Relaxed structures: MgCdS2

A uniaxial stress strained MgCdS2 along [0001]. Positive strain is tensile. Indices refer to the conventional cell of the ordered crystal (R3m). On the cubic axes of the simpler crystal in which Mg and Cd aren't told apart, [0001] is of the type <111>. The atoms and the rest of the lattice relaxed, so that the only stress is the imposed one.

MgCdS2 (R3m), relaxed in LDA (GPAW):
{"group": "R3m", "cell": {"a": 4.016, "c": 19.56}, "sites": [["Cd", "3a", 0, 0, 0.5019], ["Mg", "3a", 0, 0, 0], ["S", "3a", 0, 0, 0.1236], ["S", "3a", 0, 0, 0.6291]]}

MgCdS2 (R3m), relaxed in revTPSS (VASP):
{"group": "R3m", "cell": {"a": 4.098, "c": 20.032}, "sites": [["Cd", "3a", 0, 0, 0.5022], ["Mg", "3a", 0, 0, 0.0001], ["S", "3a", 0, 0, 0.1226], ["S", "3a", 0, 0, 0.6297]]}

MgCdS2 (R3m), relaxed in WC (SIESTA):
{"group": "R3m", "cell": {"a": 4.089, "c": 19.893}, "sites": [["Cd", "3a", 0, 0, 0.4982], ["Mg", "3a", 0, 0, 0.0001], ["S", "3a", 0, 0, 0.3709], ["S", "3a", 0, 0, 0.8762]]}

MgCdS2 (R3m), -0.5% uniaxial strain along [0001], relaxed in r2SCAN (VASP):
{"group": "R3m", "cell": {"a": 4.086, "c": 19.866}, "sites": [["Cd", "3a", 0, 0, 0.498], ["Mg", "3a", 0, 0, 0], ["S", "3a", 0, 0, 0.37], ["S", "3a", 0, 0, 0.8773]]}

MgCdS2 (R3m), -0.5% uniaxial strain along [0001], relaxed in PBEsol (VASP):
{"group": "R3m", "cell": {"a": 4.071, "c": 19.723}, "sites": [["Cd", "3a", 0, 0, 0.5018], ["Mg", "3a", 0, 0, 0.9998], ["S", "3a", 0, 0, 0.1234], ["S", "3a", 0, 0, 0.6296]]}

MgCdS2 (R3m), -0.5% uniaxial strain along [0001], relaxed in revTPSS (VASP):
{"group": "R3m", "cell": {"a": 4.104, "c": 19.932}, "sites": [["Cd", "3a", 0, 0, 0.498], ["Mg", "3a", 0, 0, 0.0001], ["S", "3a", 0, 0, 0.3701], ["S", "3a", 0, 0, 0.8772]]}

MgCdS2 (R3m), -0.5% uniaxial strain along [0001], relaxed in WC (SIESTA):
{"group": "R3m", "cell": {"a": 4.095, "c": 19.794}, "sites": [["Cd", "3a", 0, 0, 0.4984], ["Mg", "3a", 0, 0, 0.0003], ["S", "3a", 0, 0, 0.3706], ["S", "3a", 0, 0, 0.8761]]}

MgCdS2 (R3m), +0.5% uniaxial strain along [0001], relaxed in r2SCAN (VASP):
{"group": "R3m", "cell": {"a": 4.074, "c": 20.065}, "sites": [["Cd", "3a", 0, 0, 0.5024], ["Mg", "3a", 0, 0, 0.0004], ["S", "3a", 0, 0, 0.1223], ["S", "3a", 0, 0, 0.6295]]}

MgCdS2 (R3m), +0.5% uniaxial strain along [0001], relaxed in PBEsol (VASP):
{"group": "R3m", "cell": {"a": 4.059, "c": 19.921}, "sites": [["Cd", "3a", 0, 0, 0.4977], ["Mg", "3a", 0, 0, 0.9998], ["S", "3a", 0, 0, 0.3709], ["S", "3a", 0, 0, 0.877]]}

MgCdS2 (R3m), +0.5% uniaxial strain along [0001], relaxed in revTPSS (VASP):
{"group": "R3m", "cell": {"a": 4.092, "c": 20.133}, "sites": [["Cd", "3a", 0, 0, 0.4976], ["Mg", "3a", 0, 0, 0.9997], ["S", "3a", 0, 0, 0.3706], ["S", "3a", 0, 0, 0.8776]]}

MgCdS2 (R3m), +0.5% uniaxial strain along [0001], relaxed in WC (SIESTA):
{"group": "R3m", "cell": {"a": 4.082, "c": 19.993}, "sites": [["Cd", "3a", 0, 0, 0.5021], ["Mg", "3a", 0, 0, 0.0002], ["S", "3a", 0, 0, 0.1236], ["S", "3a", 0, 0, 0.6288]]}

MgCdS2 (R3m), +1% uniaxial strain along [0001], relaxed in r2SCAN (VASP):
{"group": "R3m", "cell": {"a": 4.068, "c": 20.165}, "sites": [["Cd", "3a", 0, 0, 0.4973], ["Mg", "3a", 0, 0, 0.9994], ["S", "3a", 0, 0, 0.3707], ["S", "3a", 0, 0, 0.8779]]}

MgCdS2 (R3m), +1% uniaxial strain along [0001], relaxed in PBEsol (VASP):
{"group": "R3m", "cell": {"a": 4.053, "c": 20.021}, "sites": [["Cd", "3a", 0, 0, 0.5025], ["Mg", "3a", 0, 0, 0.0004], ["S", "3a", 0, 0, 0.1229], ["S", "3a", 0, 0, 0.6288]]}

MgCdS2 (R3m), +1% uniaxial strain along [0001], relaxed in LDA (GPAW):
{"group": "R3m", "cell": {"a": 4.004, "c": 19.756}, "sites": [["Cd", "3a", 0, 0, 0.5024], ["Mg", "3a", 0, 0, 0.0004], ["S", "3a", 0, 0, 0.1232], ["S", "3a", 0, 0, 0.6285]]}

MgCdS2 (R3m), +1% uniaxial strain along [0001], relaxed in revTPSS (VASP):
{"group": "R3m", "cell": {"a": 4.086, "c": 20.233}, "sites": [["Cd", "3a", 0, 0, 0.5027], ["Mg", "3a", 0, 0, 0.0005], ["S", "3a", 0, 0, 0.1223], ["S", "3a", 0, 0, 0.6292]]}

MgCdS2 (R3m), +1% uniaxial strain along [0001], relaxed in WC (SIESTA):
{"group": "R3m", "cell": {"a": 4.076, "c": 20.092}, "sites": [["Cd", "3a", 0, 0, 0.4977], ["Mg", "3a", 0, 0, 0.9996], ["S", "3a", 0, 0, 0.3715], ["S", "3a", 0, 0, 0.8766]]}

MgCdS2 (R3m), +1% uniaxial strain along [0001], other dimensions held, relaxed in r2SCAN (VASP):
{"group": "R3m", "cell": {"a": 4.08, "c": 20.165}, "sites": [["Cd", "3a", 0, 0, 0.4975], ["Mg", "3a", 0, 0, 0.9995], ["S", "3a", 0, 0, 0.3707], ["S", "3a", 0, 0, 0.8778]]}

MgCdS2 (R3m), +1% uniaxial strain along [0001], other dimensions held, relaxed in PBEsol (VASP):
{"group": "R3m", "cell": {"a": 4.065, "c": 20.021}, "sites": [["Cd", "3a", 0, 0, 0.4977], ["Mg", "3a", 0, 0, 0.9996], ["S", "3a", 0, 0, 0.3711], ["S", "3a", 0, 0, 0.877]]}

MgCdS2 (R3m), +1% uniaxial strain along [0001], other dimensions held, relaxed in revTPSS (VASP):
{"group": "R3m", "cell": {"a": 4.098, "c": 20.233}, "sites": [["Cd", "3a", 0, 0, 0.4975], ["Mg", "3a", 0, 0, 0.9995], ["S", "3a", 0, 0, 0.3707], ["S", "3a", 0, 0, 0.8776]]}

MgCdS2 (R3m), +1% uniaxial strain along [0001], other dimensions held, relaxed in WC (SIESTA):
{"group": "R3m", "cell": {"a": 4.089, "c": 20.092}, "sites": [["Cd", "3a", 0, 0, 0.4978], ["Mg", "3a", 0, 0, 0.9997], ["S", "3a", 0, 0, 0.3714], ["S", "3a", 0, 0, 0.8765]]}
